Relaxed structures from a DFT study of interstitial Cr in ZnO (P63mc)

They can include metastable forms and reference structures, such as a clean host or a free molecule. Learned potentials proposed many of the starting structures, and made any amorphous part.

A periodic cell (CrO70Zn70, charge +3, atomic moments summing to 2.7 μB), relaxed in r2SCAN:
141
Lattice="9.7064 5.604 -5.2116 3.2355 11.208 5.2116 11.3242 -2.802 5.2116" pbc="T T T"
Cr 9.801 5.543 -4.435
O 8.251 4.748 -3.408
O 9.725 7.282 -3.4
O 11.148 4.777 -3.287
Zn 6.476 3.733 -2.646
Zn 9.703 3.613 -2.474
Zn 8.003 6.583 -2.541
Zn 11.436 6.6 -2.449
O 6.48 3.748 -0.696
O 12.902 3.788 -0.699
O 9.73 9.298 -0.687
O 9.692 3.743 -0.569
O 16.178 3.742 -0.621
O 8.099 6.526 -0.626
O 14.552 6.561 -0.616
O 12.949 9.348 -0.619
O 11.329 12.164 -0.635
O 1.442 0.861 -0.5
O 19.545 3.657 -0.492
O 11.332 6.561 -0.544
O 12.923 15.122 -0.493
Zn 8.12 10.241 -0.056
Zn 3.196 1.85 0.019
Zn 6.433 1.883 -0.017
Zn 9.652 1.854 0.029
Zn 12.894 1.926 -0.044
Zn 4.843 4.637 -0.024
Zn 8.061 4.663 0.036
Zn 14.532 4.694 -0.016
Zn 17.774 4.675 0.022
Zn 6.439 7.411 -0.022
Zn 16.167 7.479 0.04
Zn 11.33 10.271 -0.013
Zn 14.55 10.295 0.032
Zn 12.927 13.099 0.028
Zn 11.316 4.68 0.055
Zn 9.695 7.472 0.055
Zn 12.969 7.508 0.081
O 12.977 1.914 1.936
O 16.209 1.875 1.947
O 4.845 4.668 1.948
O 6.466 7.398 1.942
O 8.176 10.308 1.917
O 4.806 -0.904 1.974
O 3.238 1.883 1.977
O 6.456 1.88 1.956
O 9.656 1.895 1.988
O 1.615 4.634 1.962
O 8.057 4.657 1.986
O 11.307 4.679 2.015
O 14.547 4.704 1.964
O 17.773 4.671 1.987
O 19.408 7.408 1.982
O 9.689 7.473 2.014
O 12.94 7.478 2.046
O 16.168 7.471 2.022
O 11.34 10.267 1.957
O 14.553 10.271 2.011
O 17.753 10.265 2.016
O 9.723 13.096 1.951
O 12.916 13.059 1.986
O 16.11 13.12 1.978
Zn 6.679 9.234 2.44
Zn 11.324 1.06 2.51
Zn 16.107 14.998 2.531
Zn 4.865 0.957 2.627
Zn 8.055 0.955 2.627
Zn 14.57 0.958 2.583
Zn 3.256 3.75 2.626
Zn 6.446 3.733 2.628
Zn 16.129 3.74 2.586
Zn 9.679 3.758 2.622
Zn 12.944 3.768 2.609
Zn 4.846 6.513 2.619
Zn 8.091 6.503 2.628
Zn 11.314 6.546 2.649
Zn 17.765 6.538 2.647
Zn 21.04 6.521 2.573
Zn 9.75 9.341 2.627
Zn 19.374 9.311 2.582
Zn 11.3 12.106 2.617
Zn 14.54 12.125 2.632
Zn 17.729 12.15 2.593
Zn 8.102 12.152 2.594
Zn 14.554 6.547 2.673
Zn 12.934 9.348 2.653
Zn 16.147 9.327 2.672
Zn 5.076 10.145 4.395
O 11.319 1.192 4.501
O 6.678 9.236 4.462
O 20.801 12.016 4.488
O 8.086 0.919 4.607
O 14.531 0.893 4.56
O 6.44 3.733 4.601
O 16.147 3.703 4.56
O 9.664 3.788 4.595
O 12.957 3.789 4.581
O 8.082 6.519 4.595
O 17.781 6.507 4.641
O 4.822 6.576 4.593
O 11.322 6.553 4.63
O 19.357 9.298 4.559
O 9.745 9.354 4.595
O 12.935 9.355 4.64
O 8.033 12.149 4.566
O 11.281 12.145 4.586
O 17.707 12.136 4.569
O 14.516 12.153 4.611
O 14.571 6.565 4.678
O 16.15 9.316 4.675
Zn 11.264 -0.564 5.02
Zn 22.303 12.937 4.997
Zn 9.631 1.958 5.224
Zn 13.009 1.95 5.206
Zn 8.04 4.674 5.25
Zn 11.309 4.668 5.192
Zn 14.575 4.677 5.222
Zn 6.478 7.427 5.228
Zn 9.679 7.483 5.191
Zn 12.922 7.49 5.245
Zn 20.979 10.168 5.196
Zn 8.158 10.299 5.225
Zn 14.542 10.293 5.241
Zn 17.782 10.284 5.203
Zn 19.282 13.088 5.192
Zn 16.2 7.461 5.295
Zn 11.327 10.297 5.267
O 11.298 4.615 7.172
O 14.547 4.665 7.222
O 9.623 7.498 7.172
O 17.794 10.281 7.203
O 12.877 7.479 7.277
O 11.31 10.276 7.257
O 14.526 10.327 7.27
O 16.21 7.454 7.405
Zn 11.194 6.488 7.704
Zn 14.478 6.513 7.741
Zn 16.16 9.424 7.735
Zn 12.917 3.709 7.811
Zn 9.658 9.351 7.819
Zn 12.921 9.359 7.848

A periodic cell (CrO36Zn36, charge +4, net moment 2 μB), relaxed in HSE06:
73
Lattice="9.7064 0 0 4.8532 8.406 0 0 0 10.4233" pbc="T T T"
Zn 4.831 4.643 0.038
Zn 12.93 7.402 0
Zn 7.691 2.594 1.195
O 3.201 1.828 1.932
O 9.516 1.871 1.877
O 8.019 4.524 1.924
O 11.316 4.646 1.918
O 6.438 7.447 1.939
O 9.679 7.448 1.936
O 4.836 4.643 1.994
O 12.919 7.433 1.954
Zn 1.583 0.899 2.545
O 6.521 1.891 2.539
Zn 8.055 6.526 2.542
Zn 4.786 0.887 2.587
Zn 3.199 3.701 2.568
Zn 9.775 3.755 2.625
Zn 4.831 6.517 2.575
Zn 11.296 6.496 2.573
Zn 8.185 0.682 2.873
Zn 6.33 3.93 2.925
O 1.569 0.902 4.496
O 3.198 3.706 4.527
O 4.831 6.516 4.541
O 8.053 6.503 4.495
O 11.309 6.492 4.536
O 4.784 0.879 4.615
O 9.711 3.705 4.551
Zn 6.44 1.808 4.746
O 8.114 0.865 4.817
O 6.449 3.75 4.892
Zn 3.161 1.858 5.123
Zn 9.687 7.392 5.121
Zn 9.768 1.883 5.217
Zn 11.32 4.646 5.202
Zn 4.685 4.715 5.217
Zn 8.201 4.716 5.193
Zn 12.912 7.326 5.242
Zn 6.447 7.447 5.152
O 3.189 1.87 7.117
O 6.447 7.433 7.134
O 9.707 7.388 7.115
O 9.736 1.871 7.204
Zn 6.463 3.798 7.168
O 11.32 4.634 7.168
O 4.793 4.652 7.194
O 8.133 4.66 7.184
O 12.929 7.383 7.219
Zn 4.679 0.804 7.496
Zn 8.207 0.824 7.462
O 6.468 1.852 7.623
Zn 1.63 0.872 7.754
Zn 3.2 3.704 7.813
Zn 9.729 3.729 7.809
Zn 4.871 6.498 7.84
Zn 8.058 6.533 7.756
Zn 11.297 6.472 7.808
Cr 6.401 1.814 9.422
O 1.663 0.883 9.737
O 4.916 0.944 9.72
O 8.089 6.583 9.74
O 3.271 3.702 9.782
O 9.695 3.711 9.797
O 4.849 6.49 9.81
O 11.322 6.528 9.774
O 7.923 1.027 9.891
O 6.54 3.443 10.081
Zn 9.852 1.849 10.301
Zn 8.193 4.801 10.327
Zn 3.213 1.871 10.412
Zn 11.359 4.656 10.383
Zn 6.452 7.443 10.408
Zn 9.73 7.421 10.416

A periodic cell (CrO36Zn36, charge +3, net moment 3 μB), relaxed in HSE06:
73
Lattice="9.7064 0 0 4.8532 8.406 0 0 0 10.4233" pbc="T T T"
Zn 6.46 1.875 0.021
Zn 8.048 4.691 0.028
Zn 11.342 4.659 0.007
Zn 9.665 7.496 0.026
Zn 3.229 1.861 0.055
Zn 4.855 4.682 0.055
Cr 4.986 8.329 0.865
O 9.742 1.664 1.872
O 13.137 7.54 1.865
O 3.238 1.863 2.013
O 6.478 1.861 1.979
O 4.856 4.667 2.014
O 8.088 4.666 1.987
O 11.335 4.659 1.972
O 9.705 7.468 1.986
O 6.312 7.562 2.007
Zn 4.864 0.945 2.633
Zn 3.248 3.725 2.642
Zn 6.463 3.714 2.634
Zn 9.714 3.739 2.588
Zn 11.319 6.522 2.586
Zn 8.04 6.561 2.565
Zn 8.009 0.974 2.723
Zn 1.736 0.983 2.824
Zn 4.868 6.407 2.828
O 9.719 3.7 4.532
O 11.361 6.547 4.53
O 8.054 6.558 4.549
O 8.089 0.935 4.642
O 4.863 0.96 4.594
O 3.254 3.727 4.605
O 6.455 3.716 4.595
O 1.626 0.931 4.743
O 4.86 6.535 4.747
Zn 8.086 4.657 5.111
Zn 9.717 7.484 5.11
Zn 11.337 4.665 5.158
Zn 3.282 1.89 5.284
Zn 6.463 1.875 5.284
Zn 9.688 1.884 5.272
Zn 4.861 4.621 5.285
Zn 6.494 7.461 5.317
Zn 12.918 7.484 5.274
O 8.063 4.626 7.089
O 11.34 4.655 7.133
O 9.724 7.508 7.088
O 3.233 1.867 7.269
O 6.482 1.857 7.268
O 9.676 1.88 7.267
O 4.849 4.665 7.271
O 12.91 7.486 7.27
O 6.479 7.462 7.408
Zn 8.237 6.445 7.642
Zn 9.7 3.794 7.723
Zn 11.263 6.505 7.721
Zn 4.857 0.918 7.84
Zn 1.598 1.013 7.765
Zn 6.481 3.732 7.841
Zn 4.772 6.509 7.76
Zn 8.078 0.936 7.875
Zn 3.218 3.741 7.857
Zn 6.649 7.37 9.591
O 9.691 3.898 9.707
O 8.228 6.454 9.66
O 11.173 6.466 9.707
O 4.842 0.937 9.823
O 3.243 3.731 9.839
O 6.461 3.744 9.825
O 1.471 0.854 9.985
O 8.224 0.855 9.955
O 4.846 6.712 9.988
Zn 9.665 2.169 10.277
Zn 12.656 7.361 10.262

A periodic cell (CrO36Zn36, charge +2, net moment 4 μB), relaxed in HSE06:
73
Lattice="9.7064 0 0 4.8532 8.406 0 0 0 10.4233" pbc="T T T"
Zn 3.244 1.873 0.022
Zn 6.473 1.871 0.021
Zn 4.859 4.673 0.025
Zn 8.071 4.659 0.01
Zn 11.349 4.658 0.008
Zn 9.71 7.499 0.009
Cr 4.857 8.403 0.821
O 9.71 1.676 1.854
O 6.316 7.564 1.852
O 13.106 7.563 1.852
O 3.244 1.871 1.983
O 6.473 1.871 1.982
O 4.859 4.669 1.984
O 8.089 4.663 1.971
O 11.332 4.663 1.971
O 9.71 7.476 1.971
Zn 4.858 0.948 2.633
Zn 3.255 3.728 2.636
Zn 6.46 3.727 2.637
Zn 9.709 3.727 2.584
Zn 8.083 6.539 2.58
Zn 11.335 6.539 2.58
Zn 1.73 0.99 2.76
Zn 7.983 0.989 2.764
Zn 4.856 6.417 2.767
O 9.713 3.693 4.529
O 8.059 6.558 4.529
O 11.364 6.557 4.529
O 4.86 0.962 4.593
O 3.266 3.724 4.595
O 6.453 3.723 4.596
O 1.625 0.934 4.668
O 8.094 0.933 4.671
O 4.859 6.538 4.675
Zn 8.087 4.665 5.124
Zn 11.34 4.665 5.126
Zn 9.713 7.484 5.122
Zn 3.263 1.881 5.285
Zn 6.459 1.88 5.287
Zn 9.714 1.873 5.289
Zn 4.861 4.649 5.289
Zn 6.485 7.47 5.289
Zn 12.941 7.468 5.292
O 8.067 4.654 7.094
O 11.349 4.653 7.095
O 9.707 7.498 7.091
O 3.223 1.858 7.266
O 6.492 1.857 7.268
O 9.71 1.871 7.283
O 4.857 4.692 7.273
O 6.48 7.469 7.286
O 12.938 7.468 7.289
Zn 9.707 3.802 7.682
Zn 8.153 6.498 7.681
Zn 11.26 6.499 7.681
Zn 1.618 0.933 7.848
Zn 4.856 0.915 7.822
Zn 3.223 3.743 7.823
Zn 6.487 3.741 7.825
Zn 4.857 6.545 7.844
Zn 8.096 0.931 7.85
O 9.709 3.916 9.67
O 8.251 6.445 9.669
O 11.168 6.446 9.669
O 4.857 0.937 9.811
O 3.243 3.74 9.813
O 6.471 3.739 9.814
O 1.473 0.849 9.97
O 8.244 0.847 9.973
O 4.859 6.721 9.976
Zn 9.713 2.191 10.205
Zn 6.762 7.319 10.194
Zn 12.664 7.314 10.19

A periodic cell (CrO36Zn36, charge +5, net moment 1 μB), relaxed in HSE06:
73
Lattice="9.7064 0 0 4.8532 8.406 0 0 0 10.4233" pbc="T T T"
Zn 3.187 1.893 0.009
Zn 4.807 4.643 0.036
Zn 12.946 7.319 0.032
Zn 9.737 7.392 0.024
Zn 7.669 2.629 1.272
O 3.206 1.828 1.943
O 9.483 1.873 1.876
O 8.001 4.536 1.915
O 11.314 4.646 1.901
O 6.433 7.452 1.927
O 4.843 4.638 1.978
O 12.921 7.437 1.97
O 9.675 7.46 1.954
Zn 1.581 0.895 2.534
Zn 8.042 6.543 2.55
Zn 4.776 0.887 2.625
O 6.516 1.887 2.598
Zn 3.197 3.712 2.564
Zn 9.777 3.773 2.621
Zn 4.84 6.513 2.571
Zn 11.291 6.489 2.564
Zn 8.188 0.671 2.911
Zn 6.311 3.969 2.966
O 1.564 0.899 4.479
O 3.195 3.721 4.519
O 9.701 3.722 4.538
O 4.843 6.503 4.531
O 8.043 6.503 4.495
O 11.3 6.479 4.518
O 4.782 0.88 4.692
Zn 6.439 1.826 4.724
O 8.11 0.861 4.887
O 6.448 3.757 4.918
Zn 3.129 1.881 5.102
Zn 9.684 7.357 5.106
Zn 9.8 1.915 5.193
Zn 11.314 4.644 5.21
Zn 4.678 4.712 5.237
Zn 8.199 4.725 5.209
Zn 12.911 7.266 5.212
Zn 6.443 7.45 5.156
O 3.184 1.889 7.11
O 6.451 7.446 7.135
O 9.722 7.392 7.117
Zn 4.689 0.824 7.248
Zn 8.206 0.814 7.18
O 9.735 1.882 7.187
Zn 6.466 3.827 7.19
O 11.312 4.635 7.173
O 4.792 4.654 7.21
O 8.134 4.672 7.2
O 12.925 7.364 7.195
O 6.471 1.845 7.679
Zn 1.625 0.883 7.754
Zn 3.194 3.715 7.812
Zn 9.723 3.729 7.807
Zn 4.874 6.513 7.83
Zn 11.302 6.471 7.808
Zn 8.063 6.552 7.756
Cr 6.459 1.732 9.429
O 1.67 0.888 9.738
O 8.101 6.597 9.742
O 5.011 0.999 9.82
O 3.266 3.698 9.78
O 9.679 3.701 9.8
O 4.865 6.477 9.803
O 11.321 6.527 9.778
O 7.889 0.998 9.9
O 6.534 3.323 10.069
Zn 9.877 1.862 10.326
Zn 8.233 4.829 10.348
Zn 11.351 4.648 10.372
Zn 6.456 7.445 10.403

A periodic cell (CrO36Zn36, charge +5, net moment 1 μB), relaxed in DD-RSH-CAM:
73
Lattice="9.7064 0 0 4.8532 8.406 0 0 0 10.4233" pbc="T T T"
Zn 3.197 1.892 0.011
Zn 4.795 4.644 0.043
Zn 12.937 7.323 0.037
Zn 9.738 7.398 0.023
Zn 7.676 2.621 1.266
O 3.215 1.828 1.948
O 9.48 1.871 1.871
O 7.998 4.522 1.908
O 11.307 4.64 1.896
O 6.436 7.447 1.925
O 4.837 4.639 1.987
O 12.92 7.436 1.978
O 9.68 7.46 1.957
Zn 1.596 0.885 2.538
Zn 8.046 6.543 2.549
Zn 4.782 0.885 2.635
O 6.527 1.892 2.612
Zn 3.192 3.713 2.568
Zn 9.771 3.766 2.62
Zn 4.842 6.515 2.572
Zn 11.294 6.482 2.568
Zn 8.191 0.677 2.908
Zn 6.316 3.962 2.953
O 1.567 0.895 4.481
O 3.191 3.721 4.522
O 9.701 3.719 4.54
O 4.842 6.504 4.531
O 8.044 6.5 4.493
O 11.302 6.475 4.521
O 4.789 0.883 4.712
Zn 6.449 1.833 4.701
O 8.113 0.86 4.895
O 6.444 3.761 4.919
Zn 3.129 1.881 5.105
Zn 9.685 7.353 5.107
Zn 9.805 1.911 5.195
Zn 11.311 4.642 5.215
Zn 4.679 4.712 5.234
Zn 8.196 4.722 5.209
Zn 12.912 7.269 5.213
Zn 6.444 7.444 5.164
O 3.184 1.885 7.108
O 6.451 7.444 7.144
O 9.718 7.396 7.112
Zn 4.712 0.838 7.215
Zn 8.19 0.828 7.156
O 9.738 1.877 7.184
Zn 6.462 3.822 7.167
O 11.311 4.637 7.178
O 4.789 4.657 7.204
O 8.131 4.673 7.196
O 12.924 7.372 7.191
O 6.469 1.848 7.701
Zn 1.628 0.884 7.758
Zn 3.196 3.712 7.807
Zn 9.72 3.725 7.799
Zn 4.865 6.513 7.831
Zn 11.303 6.478 7.802
Zn 8.069 6.553 7.759
Cr 6.45 1.74 9.433
O 1.674 0.891 9.747
O 8.105 6.593 9.748
O 5.035 1.012 9.814
O 3.261 3.697 9.781
O 9.674 3.698 9.796
O 4.857 6.479 9.809
O 11.319 6.528 9.778
O 7.857 1.024 9.916
O 6.531 3.306 10.073
Zn 9.879 1.864 10.325
Zn 8.221 4.819 10.341
Zn 11.343 4.648 10.364
Zn 6.457 7.443 10.396

A periodic cell (CrO36Zn36, charge +4, net moment 2 μB), relaxed in DD-RSH-CAM:
73
Lattice="9.7064 0 0 4.8532 8.406 0 0 0 10.4233" pbc="T T T"
Zn 4.82 4.642 0.046
Zn 12.924 7.395 0.009
Zn 7.699 2.597 1.204
O 3.206 1.828 1.935
O 9.509 1.872 1.872
O 8.016 4.512 1.919
O 11.312 4.644 1.92
O 6.441 7.446 1.938
O 9.682 7.45 1.938
O 4.833 4.644 2.003
O 12.92 7.431 1.963
Zn 1.588 0.897 2.543
Zn 8.058 6.525 2.54
Zn 4.792 0.888 2.593
O 6.534 1.898 2.55
Zn 3.196 3.703 2.571
Zn 9.772 3.753 2.624
Zn 4.832 6.517 2.575
Zn 11.297 6.493 2.575
Zn 8.184 0.687 2.869
Zn 6.33 3.926 2.918
O 1.57 0.902 4.495
O 3.197 3.706 4.53
O 4.83 6.515 4.541
O 8.055 6.5 4.494
O 11.309 6.493 4.54
O 4.788 0.881 4.619
O 9.71 3.704 4.551
Zn 6.444 1.81 4.723
O 8.114 0.864 4.815
O 6.446 3.75 4.89
Zn 3.162 1.857 5.124
Zn 9.687 7.392 5.122
Zn 9.768 1.88 5.215
Zn 11.319 4.645 5.201
Zn 4.686 4.713 5.214
Zn 8.199 4.713 5.191
Zn 12.913 7.33 5.239
Zn 6.447 7.444 5.152
O 3.19 1.865 7.117
Zn 6.462 3.8 7.141
O 6.447 7.433 7.14
O 9.704 7.393 7.116
O 9.735 1.868 7.201
O 11.317 4.634 7.17
O 4.793 4.653 7.186
O 8.13 4.662 7.177
O 12.929 7.387 7.214
Zn 8.202 0.828 7.448
Zn 4.686 0.809 7.496
O 6.47 1.863 7.642
Zn 1.63 0.875 7.756
Zn 3.201 3.704 7.809
Zn 9.726 3.728 7.804
Zn 4.866 6.496 7.84
Zn 8.061 6.532 7.758
Zn 11.298 6.474 7.804
Cr 6.41 1.82 9.423
O 1.665 0.886 9.741
O 4.933 0.952 9.716
O 8.093 6.58 9.745
O 3.265 3.701 9.782
O 9.688 3.707 9.796
O 4.849 6.491 9.815
O 11.32 6.524 9.775
O 7.91 1.033 9.9
O 6.537 3.429 10.097
Zn 9.85 1.848 10.297
Zn 8.187 4.795 10.322
Zn 3.219 1.872 10.412
Zn 11.351 4.653 10.384
Zn 6.455 7.444 10.406
Zn 9.733 7.423 10.416

A periodic cell (CrO36Zn36, charge +3, net moment 3 μB), relaxed in DD-RSH-CAM:
73
Lattice="9.7064 0 0 4.8532 8.406 0 0 0 10.4233" pbc="T T T"
Zn 6.461 1.874 0.025
Zn 8.054 4.696 0.024
Zn 11.334 4.663 0.005
Zn 9.665 7.489 0.022
Zn 3.232 1.862 0.061
Zn 4.857 4.68 0.06
Cr 4.989 8.332 0.861
O 9.743 1.655 1.86
O 13.147 7.545 1.851
O 3.236 1.864 2.02
O 6.479 1.86 1.983
O 4.854 4.668 2.02
O 8.085 4.668 1.987
O 11.333 4.661 1.973
O 9.703 7.469 1.987
O 6.302 7.567 2.011
Zn 4.864 0.945 2.631
Zn 3.246 3.726 2.641
Zn 6.462 3.715 2.632
Zn 9.711 3.745 2.59
Zn 11.315 6.522 2.588
Zn 8.039 6.561 2.572
Zn 8.014 0.972 2.715
Zn 1.732 0.981 2.82
Zn 4.866 6.411 2.824
O 9.717 3.701 4.534
O 11.36 6.548 4.532
O 8.09 0.935 4.637
O 4.862 0.958 4.594
O 3.252 3.728 4.606
O 6.456 3.717 4.595
O 8.053 6.558 4.558
O 1.625 0.931 4.744
O 4.859 6.534 4.747
Zn 8.084 4.656 5.119
Zn 9.716 7.485 5.117
Zn 11.336 4.664 5.162
Zn 3.281 1.889 5.281
Zn 6.463 1.874 5.278
Zn 9.687 1.884 5.271
Zn 4.859 4.621 5.282
Zn 6.491 7.462 5.315
Zn 12.918 7.484 5.271
O 8.067 4.628 7.095
O 11.339 4.657 7.139
O 9.725 7.505 7.093
O 3.233 1.867 7.268
O 6.483 1.857 7.266
O 9.678 1.882 7.267
O 4.848 4.665 7.269
O 12.911 7.483 7.269
O 6.48 7.462 7.419
Zn 8.237 6.446 7.647
Zn 9.7 3.794 7.728
Zn 11.265 6.506 7.726
Zn 4.858 0.919 7.839
Zn 1.598 1.013 7.759
Zn 6.481 3.732 7.841
Zn 4.772 6.509 7.754
Zn 8.08 0.935 7.865
Zn 3.22 3.74 7.858
Zn 6.644 7.372 9.574
O 9.691 3.89 9.713
O 8.223 6.458 9.659
O 11.178 6.469 9.711
O 4.842 0.934 9.827
O 3.239 3.734 9.844
O 6.465 3.746 9.828
O 1.465 0.845 9.985
O 8.234 0.848 9.954
O 4.85 6.722 9.989
Zn 9.669 2.158 10.268
Zn 12.665 7.36 10.252

A periodic cell (CrO36Zn36, charge +2, net moment 4 μB), relaxed in DD-RSH-CAM:
73
Lattice="9.7064 0 0 4.8532 8.406 0 0 0 10.4233" pbc="T T T"
Zn 3.245 1.872 0.03
Zn 6.473 1.871 0.03
Zn 4.858 4.67 0.032
Zn 8.075 4.66 0.007
Zn 11.345 4.66 0.006
Zn 9.71 7.492 0.007
Cr 4.856 8.402 0.821
O 9.713 1.673 1.843
O 6.312 7.569 1.843
O 13.11 7.565 1.843
O 3.244 1.871 1.99
O 6.474 1.87 1.99
O 4.859 4.668 1.991
O 8.088 4.665 1.972
O 11.333 4.664 1.972
O 9.71 7.477 1.972
Zn 4.858 0.948 2.632
Zn 3.253 3.728 2.634
Zn 6.462 3.727 2.634
Zn 9.71 3.739 2.588
Zn 8.094 6.535 2.586
Zn 11.325 6.534 2.586
Zn 1.722 0.988 2.752
Zn 7.995 0.986 2.751
Zn 4.857 6.427 2.753
O 9.711 3.696 4.534
O 8.059 6.556 4.533
O 11.363 6.556 4.534
O 4.859 0.958 4.595
O 3.262 3.725 4.596
O 6.455 3.724 4.597
O 1.623 0.933 4.666
O 8.093 0.933 4.666
O 4.858 6.538 4.668
Zn 8.084 4.664 5.134
Zn 11.34 4.664 5.134
Zn 9.712 7.484 5.132
Zn 3.261 1.879 5.279
Zn 6.457 1.879 5.281
Zn 9.712 1.874 5.283
Zn 4.859 4.648 5.282
Zn 6.484 7.468 5.285
Zn 12.94 7.468 5.286
O 8.069 4.655 7.103
O 11.35 4.655 7.103
O 9.71 7.499 7.101
O 3.223 1.859 7.266
O 6.492 1.858 7.268
O 9.711 1.875 7.282
O 4.857 4.692 7.269
O 6.483 7.469 7.285
O 12.938 7.468 7.288
Zn 9.709 3.805 7.688
Zn 8.155 6.5 7.687
Zn 11.263 6.5 7.687
Zn 1.616 0.932 7.838
Zn 4.856 0.92 7.824
Zn 8.099 0.931 7.836
Zn 3.228 3.742 7.825
Zn 6.485 3.742 7.826
Zn 4.858 6.546 7.833
O 9.709 3.917 9.675
O 8.251 6.445 9.674
O 11.169 6.446 9.674
O 4.857 0.936 9.817
O 3.242 3.738 9.817
O 6.472 3.737 9.819
O 1.459 0.841 9.975
O 8.258 0.838 9.974
O 4.857 6.734 9.977
Zn 9.711 2.182 10.194
Zn 6.75 7.319 10.185
Zn 12.672 7.317 10.181

A periodic cell (CrO36Zn36, charge +3, net moment 3 μB), relaxed in DD-RSH-CAM:
73
Lattice="9.7064 0 0 4.8532 8.406 0 0 0 10.4233" pbc="T T T"
Zn 9.72 1.858 0.026
Zn 6.467 7.49 0.026
Zn 12.956 7.481 0.035
Zn 3.162 1.829 0.11
Zn 6.586 1.819 0.214
Zn 4.867 4.796 0.218
O 11.355 4.662 1.927
O 9.712 7.507 1.928
O 9.712 1.844 1.99
O 3.231 1.869 2.034
O 8.05 4.651 1.951
O 6.45 7.493 1.989
O 12.952 7.481 2
O 6.475 1.869 2.142
O 4.853 4.676 2.145
Zn 9.712 3.722 2.513
Zn 8.077 6.553 2.513
Zn 11.331 6.544 2.558
Zn 1.606 0.929 2.673
Zn 4.827 0.918 2.665
Zn 8.131 0.912 2.675
Zn 3.205 3.725 2.667
Zn 6.485 3.746 2.701
Zn 4.854 6.589 2.675
O 9.732 3.701 4.487
O 8.07 6.58 4.487
O 11.344 6.551 4.533
O 1.636 0.946 4.66
O 4.829 0.919 4.662
O 8.096 0.932 4.663
O 3.208 3.724 4.665
O 4.855 6.545 4.663
O 6.483 3.744 4.813
Zn 8.243 4.761 5.039
Zn 6.461 1.786 5.143
Zn 4.777 4.702 5.142
Zn 11.269 4.702 5.121
Zn 9.706 7.413 5.12
Zn 9.718 1.882 5.233
Zn 6.487 7.478 5.234
Zn 3.233 1.867 5.262
Zn 12.933 7.468 5.252
Zn 6.641 3.837 6.957
O 11.172 4.74 7.106
O 8.221 4.75 7.05
O 9.688 7.314 7.106
O 9.693 1.867 7.221
O 6.46 7.466 7.221
O 12.942 7.475 7.238
O 3.379 1.954 7.353
O 6.316 1.958 7.377
O 4.85 4.492 7.385
Zn 4.818 0.643 7.66
Zn 2.958 3.855 7.653
Zn 1.604 0.929 7.844
Zn 9.659 3.718 7.841
Zn 8.048 6.512 7.84
Zn 11.332 6.546 7.824
Zn 8.08 0.942 7.878
Zn 4.853 6.529 7.879
Cr 4.988 2.877 8.679
O 4.888 1.149 9.681
O 3.443 3.66 9.677
O 1.627 0.94 9.801
O 8.093 0.937 9.837
O 6.306 3.643 9.832
O 9.704 3.739 9.805
O 4.857 6.541 9.838
O 8.089 6.537 9.804
O 11.336 6.546 9.789
Zn 8.041 4.645 10.388
Zn 11.313 4.686 10.406
Zn 9.714 7.457 10.406
